GaBNSb (P-6m2)

GaBNSb was modelled from AlBNP (P-6m2; itself made from BN by substitution) by replacing P by Sb, then replacing Al by Ga.

We optimised the atoms and lattice with plane-wave PBE+D3(BJ) in VASP, keeping the symmetry. For comparison we relaxed it with PBE+D3 (Quantum ESPRESSO).

Computing times, on virtual CPUs of a shared server
Method | k-points | One run
PBE+D3(BJ) (VASP) | 12×12×6 | not given
PBE+D3 (Quantum ESPRESSO) | 12×12×6 | 2 min on 2 CPUs
MS2 (GPAW) | 12×12×6 | not given
One run is the wall time to compute the 4-atom cell from scratch, at fixed geometry with those k-points, plus any analysis of its bands, orbitals and charges, which differs between methods.

A machine-learned potential finds that this structure, once disturbed, distorts and gains at least 473 meV per atom. The density of states is a broadened average over interpolated bands, and can be 20% or more from the value at the Fermi level itself. The orbitals' densities at the program's own Fermi level add up to more than the PBE+D3(BJ) density of states. Two such values in three are over 10% too low, and some by half.

Property | PBE+D3(BJ) | PBE+D3
Formation energy (eV/atom) | 0.622 | n/a
Volume per atom (Å³) | 17.20 | 18.27
Bulk modulus (GPa) | 65 | n/a
Density of states at E_F (states/eV per atom) | 0.03 | 0.03
Shear modulus (GPa) | 36 | n/a
Highest phonon at Γ (cm⁻¹) | 903 | n/a

It has no band gap in PBE+D3(BJ), and the states at the Fermi level are mainly N p and Sb p.

At 0 K, PBE+D3(BJ) finds it unstable, with imaginary vibration at the zone centre (down to 220i cm⁻¹). In PBE+D3(BJ) it is unstable against its elements.

The crystal is hexagonal (P-6m2). Its primitive cell in fractional coordinates:
a, b, c = 3.512, 3.512, 6.439 Å; α, β, γ = 90°, 90°, 120°
B 0 0 0
N 0.6667 0.3333 0.5
Ga 0 0 0.5
Sb 0.3333 0.6667 0